Relaxed structures: GaAlB2P4

Films of GaAlB2P4 with (010) faces were cut to different thicknesses. Each has the bulk's composition, and bare surfaces. Indices refer to the conventional cell of the ordered crystal (Cm). The in-plane lattice was held at the bulk's, and all atoms relaxed.

GaAlB2P4 (Cm), relaxed in r2SCAN+D3(BJ)-ATM:
{"group": "Cm", "cell": {"a": 11.571, "b": 3.484, "c": 6.232, "beta": 99.02}, "sites": [["Al", "2a", 0.2536, 0, 0.7541], ["B", "2a", 0.0042, 0, 0.0221], ["B", "2a", 0.2455, 0.5, 0.2335], ["Ga", "2a", 0.4953, 0, 0.4983], ["P", "2a", 0.1785, 0, 0.0839], ["P", "2a", 0.1967, 0.5, 0.5226], ["P", "2a", 0.4201, 0.5, 0.279], ["P", "2a", 0.456, 0, 0.8564]]}

The (010) surface of GaAlB2P4 (Cm), 3.5 Å film, relaxed in r2SCAN:
16
Lattice="6.2504 -0.0054 0 -1.8129 11.4667 0 0 0 14.7383" pbc="T T F"
P 2.758 2.349 6.015
P 3.404 10.667 6.077
Ga 3.264 0.234 6.737
P 0.862 4.827 6.732
P -0.841 7.513 6.855
B 1.225 2.95 7.019
B -1.577 11.428 7.241
Al 3.514 8.749 7.313
Al 4.421 3.015 7.425
B -0.671 5.694 7.498
B 0.318 8.683 7.72
P 0.065 1.779 7.883
Ga 2.358 5.967 8.001
P -0.045 10.56 8.006
P 4.311 4.934 8.661
P 1.852 8.083 8.724

The (010) surface of GaAlB2P4 (Cm), 3.5 Å film, relaxed in PBEsol:
16
Lattice="6.2368 0.0004 0 -1.7983 11.4137 0 0 0 14.7383" pbc="T T F"
P 2.744 2.357 5.987
P 3.404 10.612 6.044
Ga 3.262 0.248 6.728
P 0.859 4.803 6.748
P -0.831 7.462 6.864
B 1.23 2.933 7.022
B -1.566 11.365 7.213
Al 3.524 8.729 7.342
Al 4.423 3.022 7.396
B -0.667 5.658 7.526
B 0.331 8.64 7.716
P 0.068 1.755 7.875
Ga 2.363 5.955 8.01
P -0.04 10.51 7.99
P 4.303 4.906 8.694
P 1.845 8.064 8.751

The (010) surface of GaAlB2P4 (Cm), 5.2 Å film, relaxed in r2SCAN:
24
Lattice="6.2504 -0.0054 0 -1.8129 11.4667 0 0 0 16.4764" pbc="T T F"
P 2.799 2.321 6.202
P 0.892 4.791 6.303
P 3.631 11.007 6.373
P -0.6 7.664 6.45
Ga 3.215 0.109 6.714
Al 3.593 8.722 6.694
B 1.127 2.958 6.909
B -0.633 5.778 6.92
P 0.079 1.969 8.238
Al 4.032 2.744 8.238
P 4.37 5.064 8.238
Ga 2.057 5.647 8.238
P 1.977 7.957 8.238
B 0.032 8.469 8.238
P -0.044 10.475 8.238
B 4.433 11.387 8.238
B 1.127 2.958 9.568
B -0.633 5.778 9.557
Ga 3.215 0.109 9.762
Al 3.593 8.722 9.782
P -0.6 7.664 10.026
P 3.631 11.007 10.104
P 0.892 4.791 10.174
P 2.799 2.321 10.275

The (010) surface of GaAlB2P4 (Cm), 5.2 Å film, relaxed in PBEsol:
24
Lattice="6.2368 0.0004 0 -1.7983 11.4137 0 0 0 16.4764" pbc="T T F"
P 2.779 2.324 6.184
P 0.875 4.749 6.302
P 3.673 11.004 6.374
P -0.598 7.61 6.518
Ga 3.233 0.137 6.739
Al 3.596 8.73 6.718
B 1.133 2.945 6.953
B -0.609 5.732 6.985
P 0.077 1.942 8.238
Al 3.989 2.682 8.238
P 4.339 5.012 8.238
Ga 2.012 5.592 8.238
P 1.961 7.917 8.238
B 0.046 8.453 8.238
P -0.02 10.434 8.238
B 4.449 11.33 8.238
B 1.133 2.945 9.523
B -0.609 5.732 9.491
Ga 3.233 0.137 9.737
Al 3.596 8.73 9.758
P -0.598 7.61 9.958
P 3.673 11.004 10.102
P 0.875 4.749 10.174
P 2.779 2.324 10.293

The (010) surface of GaAlB2P4 (Cm), 7.0 Å film, relaxed in r2SCAN:
32
Lattice="6.2504 -0.0054 0 -1.8129 11.4667 0 0 0 18.2145" pbc="T T F"
P 2.81 2.332 6.16
P 0.879 4.78 6.344
P 3.652 11.021 6.379
P -0.619 7.666 6.495
Ga 3.251 0.142 6.741
Al 3.607 8.755 6.801
B 1.168 2.95 6.95
B -0.619 5.793 7.01
Al 4.142 2.804 8.066
Ga 2.126 5.658 8.152
P 1.964 7.961 8.22
B 0.057 8.513 8.221
P 0.004 10.512 8.185
B -1.76 11.441 8.181
P 0.132 1.994 8.275
P 4.423 5.109 8.33
P -0.774 7.728 9.939
P 3.517 10.842 9.885
P 2.87 2.227 9.994
B 0.963 2.779 9.993
P 0.911 4.779 10.03
B -0.854 5.708 10.034
Al 3.235 8.537 10.149
Ga 1.219 11.392 10.062
B 0.287 0.059 11.205
B 0.262 8.684 11.264
Al 4.513 3.022 11.414
Ga 2.345 5.875 11.474
P 0.288 1.933 11.719
P 4.559 5.287 11.836
P -0.027 10.514 11.871
P 1.903 8.066 12.055

The (010) surface of GaAlB2P4 (Cm), 7.0 Å film, relaxed in PBEsol:
32
Lattice="6.2368 0.0004 0 -1.7983 11.4137 0 0 0 18.2145" pbc="T T F"
P 2.792 2.332 6.154
P 0.878 4.748 6.343
P 3.677 11.002 6.398
P -0.588 7.629 6.496
Ga 3.252 0.148 6.774
Al 3.629 8.733 6.846
B 1.163 2.933 6.969
B -0.605 5.765 7.018
Al 4.127 2.782 8.069
Ga 2.123 5.627 8.153
P 1.946 7.929 8.221
B 0.048 8.475 8.225
P 0.002 10.458 8.195
B -1.747 11.389 8.2
P 0.135 1.978 8.292
P 4.423 5.092 8.331
P -0.764 7.685 9.923
P 3.524 10.799 9.883
P 2.845 2.222 9.994
B 0.947 2.768 9.989
P 0.901 4.751 10.019
B -0.848 5.682 10.015
Al 3.228 8.489 10.146
Ga 1.224 11.333 10.062
B 0.294 0.059 11.197
B 0.264 8.64 11.245
Al 4.528 3.026 11.369
Ga 2.353 5.855 11.44
P 0.311 1.922 11.719
P 4.576 5.295 11.817
P -0.021 10.455 11.871
P 1.893 8.038 12.06

The (010) surface of GaAlB2P4 (Cm), 8.7 Å film, relaxed in r2SCAN:
40
Lattice="6.2504 -0.0054 0 -1.8129 11.4667 0 0 0 19.9525" pbc="T T F"
P 2.809 2.34 6.161
P 0.877 4.776 6.302
P 3.669 11.062 6.443
P -0.597 7.682 6.507
Ga 3.255 0.157 6.75
Al 3.632 8.785 6.757
B 1.169 2.961 6.951
B -0.599 5.801 6.986
Al 4.136 2.812 8.085
Ga 2.133 5.658 8.121
P 1.981 7.962 8.134
P 0.006 10.505 8.177
P 0.132 2.007 8.295
P 4.433 5.118 8.304
B 0.08 8.502 8.258
B -1.747 11.461 8.264
P 2.868 2.225 9.976
B 0.957 2.803 9.976
P 0.95 4.805 9.976
B -0.833 5.718 9.976
P -0.707 7.745 9.976
Al 3.323 8.561 9.976
P 3.582 10.899 9.976
Ga 1.261 11.373 9.976
P 4.433 5.118 11.649
P 0.132 2.007 11.657
B 0.08 8.502 11.695
B -1.747 11.461 11.688
Ga 2.133 5.658 11.831
P 1.981 7.962 11.819
P 0.006 10.505 11.776
Al 4.136 2.812 11.868
B 1.169 2.961 13.002
B -0.599 5.801 12.966
Ga 3.255 0.157 13.202
Al 3.632 8.785 13.196
P -0.597 7.682 13.445
P 3.669 11.062 13.51
P 0.877 4.776 13.651
P 2.809 2.34 13.792

The (010) surface of GaAlB2P4 (Cm), 8.7 Å film, relaxed in PBEsol:
40
Lattice="6.2368 0.0004 0 -1.7983 11.4137 0 0 0 19.9525" pbc="T T F"
P 2.79 2.337 6.158
P 0.875 4.745 6.303
P -0.563 7.646 6.519
P 3.697 11.045 6.467
Ga 3.259 0.162 6.79
Al 3.656 8.765 6.808
B 1.165 2.945 6.971
B -0.583 5.775 7.003
Al 4.122 2.794 8.087
Ga 2.127 5.625 8.127
P 1.963 7.93 8.133
P 0.005 10.449 8.189
P 0.135 1.993 8.31
P 4.432 5.103 8.312
B 0.072 8.462 8.275
B -1.728 11.411 8.283
P 2.843 2.225 9.976
B 0.943 2.795 9.976
P 0.939 4.779 9.976
B -0.831 5.69 9.976
P -0.696 7.7 9.976
Al 3.319 8.514 9.976
P 3.595 10.858 9.976
Ga 1.277 11.321 9.976
P 0.135 1.993 11.642
P 4.432 5.103 11.64
B 0.072 8.462 11.678
B -1.728 11.411 11.67
Ga 2.127 5.625 11.826
P 1.963 7.93 11.82
P 0.005 10.449 11.764
Al 4.122 2.794 11.865
B -0.583 5.775 12.949
B 1.165 2.945 12.981
Al 3.656 8.765 13.145
Ga 3.259 0.162 13.163
P -0.563 7.646 13.433
P 3.697 11.045 13.486
P 0.875 4.745 13.649
P 2.79 2.337 13.794

The (010) surface of GaAlB2P4 (Cm), 8.7 Å film, relaxed in r2SCAN+D3(BJ)-ATM:
40
Lattice="6.2308 -0.0056 0 -1.8076 11.4319 0 0 0 19.9525" pbc="T T F"
P 2.802 2.333 6.165
P 0.875 4.762 6.304
P 3.662 11.032 6.447
P -0.594 7.661 6.51
Ga 3.246 0.154 6.757
Al 3.618 8.759 6.761
B 1.165 2.951 6.955
B -0.598 5.784 6.99
Al 4.123 2.801 8.088
Ga 2.125 5.639 8.125
P 1.973 7.938 8.139
P 0.006 10.473 8.183
P 0.131 2 8.301
P 4.419 5.102 8.308
B 0.077 8.477 8.263
B -1.741 11.427 8.269
P 2.859 2.22 9.976
B 0.952 2.795 9.976
P 0.946 4.791 9.976
B -0.832 5.701 9.976
P -0.707 7.72 9.976
Al 3.311 8.533 9.976
P 3.571 10.865 9.976
Ga 1.259 11.338 9.976
P 4.419 5.102 11.644
P 0.131 2 11.652
B 0.077 8.477 11.69
B -1.741 11.427 11.683
Ga 2.125 5.639 11.827
P 1.973 7.938 11.814
P 0.006 10.473 11.769
Al 4.123 2.801 11.865
B 1.165 2.951 12.997
B -0.598 5.784 12.963
Ga 3.246 0.154 13.196
Al 3.618 8.759 13.192
P -0.594 7.661 13.442
P 3.662 11.032 13.506
P 0.875 4.762 13.649
P 2.802 2.333 13.788
